Relaxed structures: As2Te2S

In As2Te2S, every S atom was replaced by O or Se. Each began in the structure of As2Te2S, and the atoms and the lattice relaxed within its symmetry.

As2Te2S (R3m), unstable to distortion according to a learned potential, relaxed in PBE+D4 (CP2K):
{"group": "R3m", "cell": {"a": 3.923, "c": 27.218}, "sites": [["As", "3a", 0, 0, 0.4016], ["As", "3a", 0, 0, 0.5947], ["S", "3a", 0, 0, 0.215], ["Te", "3a", 0, 0, 0.7949], ["Te", "3a", 0, 0, 0.9938]]}

As2Te2O (R3m), unstable to distortion according to a learned potential, relaxed in PBE+D4 (CP2K):
{"group": "R3m", "cell": {"a": 3.804, "c": 25.464}, "sites": [["As", "3a", 0, 0, 0.4164], ["As", "3a", 0, 0, 0.583], ["O", "3a", 0, 0, 0.2059], ["Te", "3a", 0, 0, 0.8129], ["Te", "3a", 0, 0, 0.9817]]}

As2Te2Se (R3m), relaxed in PBE+D4 (CP2K):
{"group": "R3m", "cell": {"a": 3.974, "c": 27.735}, "sites": [["As", "3a", 0, 0, 0.4019], ["As", "3a", 0, 0, 0.6003], ["Se", "3a", 0, 0, 0.7859], ["Te", "3a", 0, 0, 0.0036], ["Te", "3a", 0, 0, 0.2083]]}

As2Te2Se (R3m), held on the lattice of As2Te2S, relaxed in PBE+D3(BJ) (VASP):
{"group": "R3m", "cell": {"a": 3.92, "c": 27.113}, "sites": [["As", "3a", 0, 0, 0.4008], ["As", "3a", 0, 0, 0.5976], ["Se", "3a", 0, 0, 0.2116], ["Te", "3a", 0, 0, 0.7938], ["Te", "3a", 0, 0, 0.9961]]}

As2Te2Se (R3m), held on the lattice of As2Te2S, relaxed in PBE+D4 (CP2K):
{"group": "R3m", "cell": {"a": 3.923, "c": 27.226}, "sites": [["As", "3a", 0, 0, 0.4006], ["As", "3a", 0, 0, 0.5975], ["Se", "3a", 0, 0, 0.212], ["Te", "3a", 0, 0, 0.7936], ["Te", "3a", 0, 0, 0.9962]]}
